Relaxed structures: PtAgBi6

One point defect at a time was put into PtAgBi6: Ag vacancy; Pt-on-Ag antisite; Bi-on-Ag antisite. The perfect cell has 32 atoms. Its lattice was held, and the atoms relaxed.

PtAgBi6 (R-3), relaxed in r2SCAN:
{"group": "R-3", "cell": {"a": 6.945, "c": 16.84}, "sites": [["Ag", "3b", 0, 0, 0.5], ["Bi", "18f", 0.0301, 0.6357, 0.4222], ["Pt", "3a", 0, 0, 0]]}

A neutral Ag vacancy in PtAgBi6 (R-3), 32-atom cell, relaxed in r2SCAN:
{"group": "R-3", "cell": {"a": 13.889, "c": 16.84}, "sites": [["Ag", "9d", 0, 0.5, 0.5], ["Bi", "18f", 0.0087, 0.191, 0.57], ["Bi", "18f", 0.0114, 0.6506, 0.2468], ["Bi", "18f", 0.0183, 0.1528, 0.2428], ["Bi", "18f", 0.0321, 0.8452, 0.0868], ["Pt", "3a", 0, 0, 0], ["Pt", "9e", 0, 0.5, 0]]}

A neutral Ag vacancy in PtAgBi6 (R-3), 32-atom cell, relaxed in PBEsol:
{"group": "R-3", "cell": {"a": 13.979, "c": 15.725}, "sites": [["Ag", "9d", 0, 0.5, 0.5], ["Bi", "18f", 0.0066, 0.6467, 0.2506], ["Bi", "18f", 0.0069, 0.1457, 0.2506], ["Bi", "18f", 0.0145, 0.1852, 0.5769], ["Bi", "18f", 0.0315, 0.8406, 0.0833], ["Pt", "3a", 0, 0, 0], ["Pt", "9e", 0, 0.5, 0]]}

A neutral Pt-on-Ag antisite in PtAgBi6 (R-3), 32-atom cell, relaxed in r2SCAN:
{"group": "R-3", "cell": {"a": 13.889, "c": 16.84}, "sites": [["Ag", "9d", 0, 0.5, 0.5], ["Bi", "18f", 0.0127, 0.1852, 0.5773], ["Bi", "18f", 0.0144, 0.6993, 0.5753], ["Bi", "18f", 0.0144, 0.1509, 0.2442], ["Bi", "18f", 0.0336, 0.8518, 0.0893], ["Pt", "3a", 0, 0, 0], ["Pt", "3b", 0, 0, 0.5], ["Pt", "9e", 0, 0.5, 0]]}

A neutral Pt-on-Ag antisite in PtAgBi6 (R-3), 32-atom cell, relaxed in PBEsol:
{"group": "R-3", "cell": {"a": 13.979, "c": 15.725}, "sites": [["Ag", "9d", 0, 0.5, 0.5], ["Bi", "18f", 0.0103, 0.1485, 0.2451], ["Bi", "18f", 0.0119, 0.6475, 0.2467], ["Bi", "18f", 0.0191, 0.183, 0.5855], ["Bi", "18f", 0.0288, 0.8381, 0.0787], ["Pt", "3a", 0, 0, 0], ["Pt", "3b", 0, 0, 0.5], ["Pt", "9e", 0, 0.5, 0]]}

A neutral Bi-on-Ag antisite in PtAgBi6 (R-3), 32-atom cell, relaxed in r2SCAN:
{"group": "R-3", "cell": {"a": 13.889, "c": 16.84}, "sites": [["Ag", "9d", 0, 0.5, 0.5], ["Bi", "3b", 0, 0, 0.5], ["Bi", "18f", 0.0102, 0.6968, 0.5738], ["Bi", "18f", 0.0159, 0.1512, 0.245], ["Bi", "18f", 0.0261, 0.8482, 0.0901], ["Bi", "18f", 0.0266, 0.2143, 0.5882], ["Pt", "3a", 0, 0, 0], ["Pt", "9e", 0, 0.5, 0]]}

A neutral Bi-on-Ag antisite in PtAgBi6 (R-3), 32-atom cell, relaxed in PBEsol:
{"group": "R-3", "cell": {"a": 13.979, "c": 15.725}, "sites": [["Ag", "9d", 0, 0.5, 0.5], ["Bi", "3b", 0, 0, 0.5], ["Bi", "18f", 0.0068, 0.6458, 0.2487], ["Bi", "18f", 0.0068, 0.1453, 0.2515], ["Bi", "18f", 0.0245, 0.8425, 0.0863], ["Bi", "18f", 0.0281, 0.2118, 0.5909], ["Pt", "3a", 0, 0, 0], ["Pt", "9e", 0, 0.5, 0]]}
